Relaxed structures: PbO

In a sheet of PbO, every Pb atom was replaced by Mg or Cd. Each began in the structure of PbO, and the atoms and the in-plane lattice relaxed within its symmetry.

A sheet of CdO, relaxed in PBE (GPAW):
4
Lattice="4.4531 0 0 0 4.4531 0 0 0 15.1514" pbc="T T F"
Cd 2.227 0 7.456
O 0 0 7.576
O 2.227 2.227 7.576
Cd 0 2.227 7.695
